Relaxed structures: Co4Ni3Cu

A uniaxial stress strained Co4Ni3Cu along [010]. Positive strain is tensile. Indices refer to the conventional cell of the ordered crystal (P2/m). The atoms and the rest of the lattice relaxed, so that the only stress is the imposed one.

Co4Ni3Cu (P2/m), -2% uniaxial strain along [010], spin-polarized, relaxed in PBEsol (VASP):
{"group": "P2/m", "cell": {"a": 4.322, "b": 2.391, "c": 8.153, "beta": 99.31}, "sites": [["Co", "1b", 0, 0.5, 0], ["Co", "1c", 0, 0, 0.5], ["Co", "2n", 0.2419, 0.5, 0.7498], ["Cu", "1h", 0.5, 0.5, 0.5], ["Ni", "1d", 0.5, 0, 0], ["Ni", "2m", 0.2502, 0, 0.2456]]}

Co4Ni3Cu (P2/m), -1% uniaxial strain along [010], spin-polarized, relaxed in PBEsol (VASP):
{"group": "P2/m", "cell": {"a": 4.306, "b": 2.415, "c": 8.145, "beta": 99.61}, "sites": [["Co", "1b", 0, 0.5, 0], ["Co", "1c", 0, 0, 0.5], ["Co", "2n", 0.2415, 0.5, 0.7498], ["Cu", "1h", 0.5, 0.5, 0.5], ["Ni", "1d", 0.5, 0, 0], ["Ni", "2m", 0.2504, 0, 0.2456]]}

Co4Ni3Cu (P2/m), +1% uniaxial strain along [010], spin-polarized, relaxed in PBEsol (VASP):
{"group": "P2/m", "cell": {"a": 4.274, "b": 2.464, "c": 8.132, "beta": 100.24}, "sites": [["Co", "1b", 0, 0.5, 0], ["Co", "1c", 0, 0, 0.5], ["Co", "2n", 0.2408, 0.5, 0.7497], ["Cu", "1h", 0.5, 0.5, 0.5], ["Ni", "1d", 0.5, 0, 0], ["Ni", "2m", 0.251, 0, 0.2456]]}

Co4Ni3Cu (P2/m), +2% uniaxial strain along [010], spin-polarized, relaxed in PBEsol (VASP):
{"group": "P2/m", "cell": {"a": 4.258, "b": 2.489, "c": 8.125, "beta": 100.57}, "sites": [["Co", "1b", 0, 0.5, 0], ["Co", "1c", 0, 0, 0.5], ["Co", "2n", 0.2405, 0.5, 0.7496], ["Cu", "1h", 0.5, 0.5, 0.5], ["Ni", "1d", 0.5, 0, 0], ["Ni", "2m", 0.2513, 0, 0.2456]]}

Co4Ni3Cu (P2/m), +2% uniaxial strain along [010], other dimensions held, spin-polarized, relaxed in PBEsol (VASP):
{"group": "P2/m", "cell": {"a": 4.291, "b": 2.489, "c": 8.138, "beta": 99.91}, "sites": [["Co", "1b", 0, 0.5, 0], ["Co", "1c", 0, 0, 0.5], ["Co", "2n", 0.241, 0.5, 0.7498], ["Cu", "1h", 0.5, 0.5, 0.5], ["Ni", "1d", 0.5, 0, 0], ["Ni", "2m", 0.2504, 0, 0.2456]]}
